Relaxed structures: TiNbMnRu

In TiNbMnRu, a fraction x of the Nb atoms was replaced by Ta. Every composition used one cell of 12 atoms with 3 of these sites, and the atoms and the lattice relaxed.

TiNbMnRu (Cmm2), relaxed in r2SCAN (our DFT code):
{"group": "Cmm2", "cell": {"a": 4.327, "b": 4.331, "c": 6.129}, "sites": [["Mn", "2b", 0, 0.5, 0.7594], ["Nb", "2a", 0, 0, 0.5191], ["Ru", "2b", 0, 0.5, 0.2527], ["Ti", "2a", 0, 0, 0.0003]]}

TiNbMnRu (Cmm2), relaxed in PBEsol (our DFT code):
{"group": "Cmm2", "cell": {"a": 4.294, "b": 4.296, "c": 6.089}, "sites": [["Mn", "2b", 0, 0.5, 0.2395], ["Nb", "2a", 0, 0, 0.4807], ["Ru", "2b", 0, 0.5, 0.7485], ["Ti", "2a", 0, 0, 0.9999]]}

TiNbMnRu (Cmm2), relaxed in SOGGA (VASP):
{"group": "Cmm2", "cell": {"a": 4.283, "b": 4.286, "c": 6.074}, "sites": [["Mn", "2b", 0, 0.5, 0.2394], ["Nb", "2a", 0, 0, 0.4809], ["Ru", "2b", 0, 0.5, 0.7481], ["Ti", "2a", 0, 0, 0]]}

TiNbMnRu (Cmm2), relaxed in HSE06 (our DFT code):
{"group": "Cmm2", "cell": {"a": 4.316, "b": 4.317, "c": 6.11}, "sites": [["Mn", "2b", 0, 0.5, 0.2414], ["Nb", "2a", 0, 0, 0.481], ["Ru", "2b", 0, 0.5, 0.7455], ["Ti", "2a", 0, 0, 0.0006]]}

Ti3TaNb2Mn3Ru3 (Cmm2), relaxed in PBEsol (our DFT code):
{"group": "Cmm2", "cell": {"a": 4.294, "b": 12.893, "c": 6.088}, "sites": [["Mn", "2b", 0, 0.5, 0.2397], ["Mn", "4e", 0, 0.1666, 0.2395], ["Nb", "4e", 0, 0.3335, 0.4801], ["Ru", "2b", 0, 0.5, 0.7481], ["Ru", "4e", 0, 0.1666, 0.748], ["Ta", "2a", 0, 0, 0.4823], ["Ti", "2a", 0, 0, 0.0009], ["Ti", "4e", 0, 0.3332, 0.9997]]}

Ti3TaNb2Mn3Ru3 (Cmm2), relaxed in SOGGA (VASP):
{"group": "Cmm2", "cell": {"a": 4.284, "b": 12.864, "c": 6.073}, "sites": [["Mn", "2b", 0, 0.5, 0.7605], ["Mn", "4e", 0, 0.1667, 0.7607], ["Nb", "4e", 0, 0.3335, 0.5196], ["Ru", "2b", 0, 0.5, 0.252], ["Ru", "4e", 0, 0.1666, 0.2522], ["Ta", "2a", 0, 0, 0.5176], ["Ti", "2a", 0, 0, 0.9991], ["Ti", "4e", 0, 0.3332, 0.0002]]}

Ti3TaNb2Mn3Ru3 (Cmm2), relaxed in HSE06 (our DFT code):
{"group": "Cmm2", "cell": {"a": 4.317, "b": 12.955, "c": 6.111}, "sites": [["Mn", "2b", 0, 0.5, 0.2414], ["Mn", "4e", 0, 0.1667, 0.2414], ["Nb", "4e", 0, 0.3336, 0.4804], ["Ru", "2b", 0, 0.5, 0.7454], ["Ru", "4e", 0, 0.1667, 0.7453], ["Ta", "2a", 0, 0, 0.4822], ["Ti", "2a", 0, 0, 0.0014], ["Ti", "4e", 0, 0.3332, 0.0004]]}

Ti3Ta2NbMn3Ru3 (Cmm2), relaxed in PBEsol (our DFT code):
{"group": "Cmm2", "cell": {"a": 4.295, "b": 12.896, "c": 6.086}, "sites": [["Mn", "2b", 0, 0.5, 0.2395], ["Mn", "4e", 0, 0.1667, 0.2398], ["Nb", "2a", 0, 0, 0.4795], ["Ru", "2b", 0, 0.5, 0.7475], ["Ru", "4e", 0, 0.1668, 0.7476], ["Ta", "4e", 0, 0.3331, 0.4817], ["Ti", "2a", 0, 0, 0.9994], ["Ti", "4e", 0, 0.3334, 0.0007]]}

Ti3Ta2NbMn3Ru3 (Cmm2), relaxed in SOGGA (VASP):
{"group": "Cmm2", "cell": {"a": 4.286, "b": 12.867, "c": 6.072}, "sites": [["Mn", "2b", 0, 0.5, 0.2393], ["Mn", "4e", 0, 0.1666, 0.2395], ["Nb", "2a", 0, 0, 0.4798], ["Ru", "2b", 0, 0.5, 0.7475], ["Ru", "4e", 0, 0.1667, 0.7477], ["Ta", "4e", 0, 0.3331, 0.4818], ["Ti", "2a", 0, 0, 0.9996], ["Ti", "4e", 0, 0.3334, 0.0007]]}

Ti3Ta2NbMn3Ru3 (Cmm2), relaxed in HSE06 (our DFT code):
{"group": "Cmm2", "cell": {"a": 4.318, "b": 12.957, "c": 6.113}, "sites": [["Mn", "2b", 0, 0.5, 0.7587], ["Mn", "4e", 0, 0.1666, 0.7586], ["Nb", "2a", 0, 0, 0.5202], ["Ru", "2b", 0, 0.5, 0.2549], ["Ru", "4e", 0, 0.1667, 0.2547], ["Ta", "4e", 0, 0.3331, 0.5184], ["Ti", "2a", 0, 0, 0.9998], ["Ti", "4e", 0, 0.3334, 0.9988]]}

TiTaMnRu (Cmm2), relaxed in r2SCAN (our DFT code):
{"group": "Cmm2", "cell": {"a": 4.327, "b": 4.328, "c": 6.122}, "sites": [["Mn", "2b", 0, 0.5, 0.759], ["Ru", "2b", 0, 0.5, 0.2541], ["Ta", "2a", 0, 0, 0.5187], ["Ti", "2a", 0, 0, 0.9997]]}

TiTaMnRu (Cmm2), relaxed in PBEsol (our DFT code):
{"group": "Cmm2", "cell": {"a": 4.297, "b": 4.298, "c": 6.083}, "sites": [["Mn", "2b", 0, 0.5, 0.7602], ["Ru", "2b", 0, 0.5, 0.2528], ["Ta", "2a", 0, 0, 0.5189], ["Ti", "2a", 0, 0, 0.9996]]}

TiTaMnRu (Cmm2), relaxed in SOGGA (VASP):
{"group": "Cmm2", "cell": {"a": 4.289, "b": 4.29, "c": 6.071}, "sites": [["Mn", "2b", 0, 0.5, 0.2395], ["Ru", "2b", 0, 0.5, 0.7473], ["Ta", "2a", 0, 0, 0.4812], ["Ti", "2a", 0, 0, 0.0005]]}

TiTaMnRu (Cmm2), relaxed in HSE06 (our DFT code):
{"group": "Cmm2", "cell": {"a": 4.318, "b": 4.32, "c": 6.115}, "sites": [["Mn", "2b", 0, 0.5, 0.2414], ["Ru", "2b", 0, 0.5, 0.7451], ["Ta", "2a", 0, 0, 0.481], ["Ti", "2a", 0, 0, 0.001]]}
